MnIr6Zn5C3 (Pmma)

The starting structure is that of Ir7Zn5B3 (Pmma), with the Ir on one of its sites replaced by Mn, and B replaced by C.

Method
VASP relaxed the atoms and the lattice in PBE, with PBE PAW potentials (C, Mn_pv, Zn, Ir), a 520 eV cutoff, Gaussian smearing of 0.1 eV and 3×10×2 k-points along the computed cell's own vectors. The spins are collinear and spin–orbit coupling is left out, so no moment has an orbital part. An atom's moment is the part within a sphere round it, so the atoms' moments needn't add up to the cell's. In a test, such moments on V to Ni lay typically 0.2 to 0.4 μB from measured ordered moments. In a test, a search of spin orders like the one below ended with antiparallel spins for three in four known antiferromagnets, and with parallel ones for seven in eight ferromagnets.

Computing times, on virtual CPUs of a shared Intel Xeon server
Method | k-points | Work | Runs | Total CPU time
PBE (VASP) | 3×10×2 | 1 cell of 30 atoms, relaxed | 6 | 10 h
A total includes any relaxation, mostly from another method's geometry, and further runs for band edges, spin states, other properties or references, whose cells and meshes can differ.

A machine-learned potential finds that the relaxed structure, once disturbed, distorts and gains about 13 meV per atom or more. The PBE formation energy is against the pure elements, each relaxed by the same method, and has no fitted corrections. In a test on known compounds, such values lay typically 0.05 eV per atom from measured enthalpies, and over 0.18 in one case of ten.

Structure
The crystal is orthorhombic (Pmma). Its 30-atom cell in JSON:
{"lattice_angstrom": [[11.3143, 0.0, 0.0], [0.0, 2.7951, 0.0], [0.0, 0.0, 11.9557]], "species": ["C", "C", "C", "C", "C", "C", "Mn", "Mn", "Zn", "Zn", "Zn", "Zn", "Zn", "Zn", "Zn", "Zn", "Zn", "Zn", "Ir", "Ir", "Ir", "Ir", "Ir", "Ir", "Ir", "Ir", "Ir", "Ir", "Ir", "Ir"], "fractional": [[0.25, 0.5, 0.9627], [0.75, 0.5, 0.0373], [0.3772, 0.5, 0.4135], [0.6228, 0.5, 0.5865], [0.1228, 0.5, 0.4135], [0.8772, 0.5, 0.5865], [0.25, 0.0, 0.4616], [0.75, 0.0, 0.5384], [0.25, 0.5, 0.1907], [0.75, 0.5, 0.8093], [0.9611, 0.5, 0.1402], [0.0389, 0.5, 0.8598], [0.5389, 0.5, 0.1402], [0.4611, 0.5, 0.8598], [0.864, 0.5, 0.3417], [0.136, 0.5, 0.6583], [0.636, 0.5, 0.3417], [0.364, 0.5, 0.6583], [0.5, 0.0, 0.5], [0.0, 0.0, 0.5], [0.25, 0.0, 0.825], [0.75, 0.0, 0.175], [0.3723, 0.0, 0.0341], [0.6277, 0.0, 0.9659], [0.1277, 0.0, 0.0341], [0.8723, 0.0, 0.9659], [0.414, 0.0, 0.2884], [0.586, 0.0, 0.7116], [0.086, 0.0, 0.2884], [0.914, 0.0, 0.7116]]}

Spin moments in μB, in the same order of atoms:
PBE: 0.00 0.00 −0.06 0.06 −0.06 0.06 2.29 −2.29 0.00 0.00 0.00 0.00 0.00 0.00 0.02 −0.02 0.02 −0.02 0.00 0.00 −0.01 0.01 0.00 0.00 0.00 0.00 0.04 −0.04 0.04 −0.04

Results
Property | Method and value
Net spin moment of the 30-atom cell | PBE gives 0.00 μB
Formation energy | PBE gives 0.169 eV/atom
Volume | PBE gives 12.60 Å³ per atom

In PBE the state given has antiparallel spins that cancel, and no gap or one of under 0.1 eV. Its spins started with sizes of 4 μB on Mn. The crystal was first relaxed from a start with parallel spins, and one other pattern of signs was then tried at that geometry. That lay 41 meV per atom of Mn below the first state, so it was relaxed in its turn and is the one given. The first had parallel spins, with a net moment of 4.43 μB for this cell. An order that wasn't tried may lie lower. The relaxation kept the symmetry of the atoms and their starting spins. Any distortions of under 0.02 Å were then averaged out.

As the formation energy is positive, the crystal is unstable against its elements in this method.